Relaxed structures: ZnO

In ZnO, every Zn atom was replaced by Mg, Co, Cu or Cd. Each began in the structure of ZnO, and the atoms and the lattice relaxed within its symmetry.

CoO (Fm-3m), spin-polarized, not the ground state, relaxed in PBE (VASP) (doubtful):
{"group": "Fm-3m", "cell": {"a": 4.243}, "sites": [["Co", "4a", 0, 0, 0], ["O", "4b", 0, 0, 0.5]]}
